Computed properties of Y2Nb3C4 (C2/m)

Y2Nb3C4 was modelled from Sc2Nb3C4 (C2/m) by replacing Sc by Y.

We optimised the atoms and lattice with plane-wave r2SCAN in our DFT code, keeping the symmetry. We then ran the hybrid HSE06 (our DFT code) on the result. For comparison we relaxed it with PBEsol (our DFT code) and the machine-learned potential PET-OMAD-S.

Computing times, on virtual CPUs of a shared AMD EPYC server
Method | k-points | One run
r2SCAN (our DFT code) | 11×11×11 | 1.7 min on 2 CPUs
r2SCAN (GPAW) | 11×11×11 | not given
PBEsol (our DFT code) | 11×11×11 | 2 min on 1 CPU
r2SCAN+SOC (our DFT code) | 11×11×11 | 80 s on 8 CPUs
HSE06 (our DFT code) | 10×10×10 | 52 s on 16 CPUs
PET-OMAD-S | n/a | under 1 s on 1 CPU
One run is the wall time to compute the 9-atom cell from scratch, at fixed geometry with those k-points, plus any analysis of its bands, orbitals and charges, which differs between methods.

The formation energy's elemental references include diamond-cubic C. HSE06 tends to make a metal's bands too wide and its moments too large, so a GGA is often nearer to measurement. The density of states is a broadened average over interpolated bands, and can be 20% or more from the value at the Fermi level itself. The k-mesh alone can make changes of about 3% in the density of states, so its trend here is hardly resolved.

The crystal is monoclinic, C2/m (No. 12), with a = 10.768 Å, b = 3.237 Å, c = 8.247 Å, β = 117.4°. Its sites are C 4i (0.1996, 0, 0.279), 4i (0.3914, 0, 0.087); Y 4i (0.5971, 0, 0.393); Nb 2a (0, 0, 0), 4i (0.7825, 0, 0.172).

At 0 K, PET-OMAD-S finds no imaginary vibration in a supercell of 72 atoms.

Property | Method and value
Formation energy (eV/atom) | r2SCAN gives −0.678, PBEsol gives −0.592, PET-OMAD-S gives −0.578
Volume per atom (Å³) | r2SCAN gives 14.17, PBEsol gives 13.78, PET-OMAD-S gives 13.85
Bulk modulus (GPa) | PET-OMAD-S gives 159
Density of states within 0.4 eV of E_F (states/eV per atom) | r2SCAN gives 0.32, HSE06 gives 0.25, PBEsol gives 0.34

It has no band gap in r2SCAN, and the states at the Fermi level are mainly Nb d and Y d. It has none in HSE06 either.